Relaxed structures: Al3PAs2

One point defect at a time was put into Al3PAs2: As-on-P antisite; As vacancy; Al-on-As antisite. The perfect cell has 30 atoms. Its lattice was held, and the atoms relaxed.

A neutral As-on-P antisite in Al3PAs2 (Imm2), 30-atom cell, relaxed in PBE (GPAW):
30
Lattice="6.0058 -6.0023 2.8278 -6.0058 -6.0023 -2.8278 8.0077 0 -5.6556" pbc="T T T"
Al 2 -6.002 -8.418
P 0.008 -6.002 -7.071
P 3.996 -6.002 -7.076
Al 3.995 -7.941 -5.683
Al 3.995 -4.063 -5.683
As 6.011 -7.999 -4.257
As 6.011 -4.006 -4.257
As 1.989 -8.001 -4.246
As 10.005 -8 -4.22
As 1.989 -4.004 -4.246
As 10.005 -4.004 -4.22
Al 2.003 -10.058 -2.863
Al 6.002 -10.051 -2.867
Al 6.002 -1.954 -2.867
Al 2.003 -1.946 -2.863
Al -2.014 -6.002 -2.764
Al 1.94 -6.002 -2.795
Al 6.063 -6.002 -2.801
Al 10.028 -6.002 -2.758
As 0.014 -10.01 -1.403
As 4.003 -10.025 -1.414
P -0.022 -6.002 -1.416
As 4.003 -6.002 -1.423
P 8.03 -6.002 -1.422
As 0.014 -1.995 -1.403
As 4.003 -1.979 -1.414
Al 0.011 -7.952 -0.033
Al 4.004 -8.001 0.006
Al 0.011 -4.053 -0.033
Al 4.004 -4.003 0.006

A neutral Al-on-As antisite in Al3PAs2 (Imm2), 30-atom cell, spin-polarized, relaxed in PBE (GPAW):
30
Lattice="6.0058 -6.0023 2.8278 -6.0058 -6.0023 -2.8278 8.0077 0 -5.6556" pbc="T T T"
Al 2.039 -6.009 -8.421
P 3.989 -6.011 -7.027
Al 3.988 -7.967 -5.683
Al 4.006 -4.059 -5.659
As 6.014 -7.98 -4.284
As 1.989 -7.97 -4.248
As 9.999 -7.994 -4.193
As 1.969 -4.014 -4.246
As 6.011 -4.012 -4.22
As 10.011 -4.012 -4.244
Al 1.96 -10.069 -2.963
Al 6.026 -10.071 -2.978
Al 1.997 -1.957 -2.861
Al 5.996 -1.933 -2.868
Al 1.998 -5.993 -2.755
Al 5.989 -6.02 -2.774
Al 9.997 -5.993 -2.763
Al -2.009 -6.045 -2.678
P 12.028 -6.033 -1.48
As 0.027 -10.015 -1.408
Al 4.019 -9.998 -1.371
P 0.021 -6.014 -1.394
P 4.002 -5.973 -1.419
P 7.988 -6.036 -1.45
As 0.019 -1.99 -1.396
As 4.002 -1.98 -1.41
Al 0.037 -7.955 -0.028
Al 3.995 -7.872 0.035
Al -0.004 -4.057 -0.029
Al 4.015 -4.039 -0.033
